Relaxed structures: Zn3S2Se

In Zn3S2Se, one Zn atom in 15 (next to 4 S) was replaced by Cd or In. All runs used one cell of 30 atoms, in which the atoms and the lattice relaxed.

Zn3S2Se (I-4m2), relaxed in r2SCAN:
{"group": "I-4m2", "cell": {"a": 3.877, "c": 16.432}, "sites": [["S", "4f", 0, 0.5, 0.0804], ["Se", "2d", 0, 0.5, 0.75], ["Zn", "2a", 0, 0, 0], ["Zn", "4e", 0, 0, 0.3392]]}

Zn3S2Se (I-4m2), relaxed in r2SCAN+D3(BJ)-ATM:
{"group": "I-4m2", "cell": {"a": 3.862, "c": 16.369}, "sites": [["S", "4f", 0, 0.5, 0.0804], ["Se", "2d", 0, 0.5, 0.75], ["Zn", "2a", 0, 0, 0], ["Zn", "4e", 0, 0, 0.3393]]}

Cd substituting for Zn (next to 4 S) in Zn3S2Se (I-4m2), 1 in 15, relaxed in r2SCAN:
{"group": "I-4", "cell": {"a": 8.721, "c": 16.519}, "sites": [["Cd", "2a", 0, 0, 0], ["S", "4f", 0, 0.5, 0.5809], ["S", "8g", 0.1032, 0.8027, 0.4193], ["S", "8g", 0.1067, 0.7853, 0.0853], ["Se", "2c", 0, 0.5, 0.25], ["Se", "8g", 0.0974, 0.8012, 0.7516], ["Zn", "4e", 0, 0, 0.3387], ["Zn", "8g", 0.0936, 0.2991, 0.5], ["Zn", "8g", 0.1022, 0.3023, 0.1618], ["Zn", "8g", 0.1034, 0.3032, 0.838]]}

Cd substituting for Zn (next to 4 S) in Zn3S2Se (I-4m2), 1 in 15, relaxed in PBEsol:
{"group": "I-4", "cell": {"a": 8.666, "c": 16.422}, "sites": [["Cd", "2a", 0, 0, 0], ["S", "4f", 0, 0.5, 0.5809], ["S", "8g", 0.1031, 0.8026, 0.4194], ["S", "8g", 0.1064, 0.7856, 0.0852], ["Se", "2c", 0, 0.5, 0.25], ["Se", "8g", 0.0974, 0.8012, 0.7516], ["Zn", "4e", 0, 0, 0.3389], ["Zn", "8g", 0.0938, 0.2992, 0.5], ["Zn", "8g", 0.1024, 0.3022, 0.1616], ["Zn", "8g", 0.1032, 0.3031, 0.8381]]}

Cd substituting for Zn (next to 4 S) in Zn3S2Se (I-4m2), 1 in 15, relaxed in r2SCAN+D3(BJ)-ATM:
{"group": "I-4", "cell": {"a": 8.687, "c": 16.455}, "sites": [["Cd", "2a", 0, 0, 0], ["S", "4f", 0, 0.5, 0.5809], ["S", "8g", 0.1033, 0.8027, 0.4193], ["S", "8g", 0.1067, 0.7852, 0.0853], ["Se", "2c", 0, 0.5, 0.25], ["Se", "8g", 0.0973, 0.8012, 0.7517], ["Zn", "4e", 0, 0, 0.3387], ["Zn", "8g", 0.0935, 0.2991, 0.5], ["Zn", "8g", 0.1023, 0.3023, 0.1617], ["Zn", "8g", 0.1034, 0.3032, 0.838]]}

In substituting for Zn (next to 4 S) in Zn3S2Se (I-4m2), 1 in 15, spin-polarized, relaxed in r2SCAN:
{"group": "I-4", "cell": {"a": 8.763, "c": 16.568}, "sites": [["In", "2a", 0, 0, 0], ["S", "4f", 0, 0.5, 0.5812], ["S", "8g", 0.1055, 0.8047, 0.4191], ["S", "8g", 0.1111, 0.7752, 0.0885], ["Se", "2c", 0, 0.5, 0.25], ["Se", "8g", 0.0958, 0.8019, 0.7527], ["Zn", "4e", 0, 0, 0.3384], ["Zn", "8g", 0.0891, 0.2983, 0.5001], ["Zn", "8g", 0.1041, 0.3039, 0.1624], ["Zn", "8g", 0.1051, 0.3051, 0.8371]]}

In substituting for Zn (next to 4 S) in Zn3S2Se (I-4m2), 1 in 15, spin-polarized, relaxed in PBEsol:
{"group": "I-4", "cell": {"a": 8.709, "c": 16.469}, "sites": [["In", "2a", 0, 0, 0], ["S", "4f", 0, 0.5, 0.5812], ["S", "8g", 0.1053, 0.8047, 0.4192], ["S", "8g", 0.1107, 0.7757, 0.0884], ["Se", "2c", 0, 0.5, 0.25], ["Se", "8g", 0.0959, 0.8019, 0.7525], ["Zn", "4e", 0, 0, 0.3386], ["Zn", "8g", 0.0893, 0.2985, 0.5002], ["Zn", "8g", 0.1045, 0.3038, 0.1623], ["Zn", "8g", 0.1047, 0.3051, 0.8373]]}

In substituting for Zn (next to 4 S) in Zn3S2Se (I-4m2), 1 in 15, spin-polarized, relaxed in r2SCAN+D3(BJ)-ATM:
{"group": "I-4", "cell": {"a": 8.73, "c": 16.502}, "sites": [["In", "2a", 0, 0, 0], ["S", "4f", 0, 0.5, 0.5813], ["S", "8g", 0.1056, 0.8048, 0.4191], ["S", "8g", 0.1111, 0.7751, 0.0885], ["Se", "2c", 0, 0.5, 0.25], ["Se", "8g", 0.0957, 0.8019, 0.7527], ["Zn", "4e", 0, 0, 0.3384], ["Zn", "8g", 0.0889, 0.2984, 0.5002], ["Zn", "8g", 0.1043, 0.3038, 0.1624], ["Zn", "8g", 0.1052, 0.3052, 0.8372]]}
